Relaxed structures: TiCrC2

In TiCrC2, every Cr atom was replaced by Nb or Ta. Each began in the structure of TiCrC2, and the atoms and the lattice relaxed within its symmetry.

TiCrC2 (R3m), relaxed in vdW-DF3-opt2 (Quantum ESPRESSO):
{"group": "R3m", "cell": {"a": 2.908, "c": 15.026}, "sites": [["C", "3a", 0, 0, 0.4282], ["C", "3a", 0, 0, 0.5838], ["Cr", "3a", 0, 0, 0.1769], ["Ti", "3a", 0, 0, 0.0001]]}

TiCrC2 (R3m), relaxed in LDA (Quantum ESPRESSO):
{"group": "R3m", "cell": {"a": 2.874, "c": 14.851}, "sites": [["C", "3a", 0, 0, 0.4286], ["C", "3a", 0, 0, 0.5834], ["Cr", "3a", 0, 0, 0.177], ["Ti", "3a", 0, 0, 0]]}

TiNbC2 (R3m), relaxed in PBEsol (our DFT code):
{"group": "R3m", "cell": {"a": 3.048, "c": 15.966}, "sites": [["C", "3a", 0, 0, 0.4066], ["C", "3a", 0, 0, 0.5797], ["Nb", "3a", 0, 0, 0.8248], ["Ti", "3a", 0, 0, 0.9999]]}

TiNbC2 (R3m), relaxed in vdW-DF3-opt2 (Quantum ESPRESSO):
{"group": "R3m", "cell": {"a": 3.062, "c": 16.041}, "sites": [["C", "3a", 0, 0, 0.4064], ["C", "3a", 0, 0, 0.5798], ["Nb", "3a", 0, 0, 0.8249], ["Ti", "3a", 0, 0, 0.9999]]}

TiNbC2 (R3m), relaxed in LDA (Quantum ESPRESSO):
{"group": "R3m", "cell": {"a": 3.028, "c": 15.875}, "sites": [["C", "3a", 0, 0, 0.4065], ["C", "3a", 0, 0, 0.5799], ["Nb", "3a", 0, 0, 0.8248], ["Ti", "3a", 0, 0, 0.9998]]}

TiNbC2 (R3m), relaxed in r2SCAN+rVV10 (VASP):
{"group": "R3m", "cell": {"a": 3.081, "c": 16.073}, "sites": [["C", "3a", 0, 0, 0.4058], ["C", "3a", 0, 0, 0.58], ["Nb", "3a", 0, 0, 0.8253], ["Ti", "3a", 0, 0, 0.9999]]}

TiNbC2 (R3m), relaxed in HSE06 (our DFT code):
{"group": "R3m", "cell": {"a": 3.059, "c": 15.94}, "sites": [["C", "3a", 0, 0, 0.4063], ["C", "3a", 0, 0, 0.5792], ["Nb", "3a", 0, 0, 0.8255], ["Ti", "3a", 0, 0, 0.0001]]}

TiTaC2 (R3m), relaxed in r2SCAN (our DFT code):
{"group": "R3m", "cell": {"a": 3.075, "c": 15.981}, "sites": [["C", "3a", 0, 0, 0.4218], ["C", "3a", 0, 0, 0.5936], ["Ta", "3a", 0, 0, 0.1744], ["Ti", "3a", 0, 0, 0.9992]]}

TiTaC2 (R3m), relaxed in PBEsol (our DFT code):
{"group": "R3m", "cell": {"a": 3.051, "c": 15.92}, "sites": [["C", "3a", 0, 0, 0.4212], ["C", "3a", 0, 0, 0.5935], ["Ta", "3a", 0, 0, 0.175], ["Ti", "3a", 0, 0, 0.9994]]}

TiTaC2 (R3m), relaxed in LDA (Quantum ESPRESSO):
{"group": "R3m", "cell": {"a": 3.03, "c": 15.824}, "sites": [["C", "3a", 0, 0, 0.4065], ["C", "3a", 0, 0, 0.579], ["Ta", "3a", 0, 0, 0.825], ["Ti", "3a", 0, 0, 0.0005]]}

TiTaC2 (R3m), relaxed in r2SCAN+rVV10 (VASP):
{"group": "R3m", "cell": {"a": 3.073, "c": 15.983}, "sites": [["C", "3a", 0, 0, 0.4216], ["C", "3a", 0, 0, 0.5937], ["Ta", "3a", 0, 0, 0.1745], ["Ti", "3a", 0, 0, 0.9993]]}

TiTaC2 (R3m), relaxed in HSE06 (our DFT code):
{"group": "R3m", "cell": {"a": 3.065, "c": 15.906}, "sites": [["C", "3a", 0, 0, 0.4217], ["C", "3a", 0, 0, 0.594], ["Ta", "3a", 0, 0, 0.1743], ["Ti", "3a", 0, 0, 0.999]]}

TiNbC2 (R3m), held on the lattice of TiCrC2, relaxed in r2SCAN (our DFT code):
{"group": "R3m", "cell": {"a": 2.916, "c": 15.003}, "sites": [["C", "3a", 0, 0, 0.4057], ["C", "3a", 0, 0, 0.5812], ["Nb", "3a", 0, 0, 0.8248], ["Ti", "3a", 0, 0, 0.9992]]}

TiNbC2 (R3m), held on the lattice of TiCrC2, relaxed in PBEsol (our DFT code):
{"group": "R3m", "cell": {"a": 2.894, "c": 14.945}, "sites": [["C", "3a", 0, 0, 0.4057], ["C", "3a", 0, 0, 0.5814], ["Nb", "3a", 0, 0, 0.8246], ["Ti", "3a", 0, 0, 0.9993]]}

TiNbC2 (R3m), held on the lattice of TiCrC2, relaxed in LDA (Quantum ESPRESSO):
{"group": "R3m", "cell": {"a": 2.874, "c": 14.851}, "sites": [["C", "3a", 0, 0, 0.4056], ["C", "3a", 0, 0, 0.5815], ["Nb", "3a", 0, 0, 0.8246], ["Ti", "3a", 0, 0, 0.9993]]}

TiNbC2 (R3m), held on the lattice of TiCrC2, relaxed in r2SCAN+rVV10 (VASP):
{"group": "R3m", "cell": {"a": 2.918, "c": 15.002}, "sites": [["C", "3a", 0, 0, 0.4181], ["C", "3a", 0, 0, 0.5949], ["Nb", "3a", 0, 0, 0.1752], ["Ti", "3a", 0, 0, 0.0008]]}

TiNbC2 (R3m), held on the lattice of TiCrC2, relaxed in HSE06 (our DFT code):
{"group": "R3m", "cell": {"a": 2.89, "c": 14.9}, "sites": [["C", "3a", 0, 0, 0.4056], ["C", "3a", 0, 0, 0.5812], ["Nb", "3a", 0, 0, 0.825], ["Ti", "3a", 0, 0, 0.9992]]}
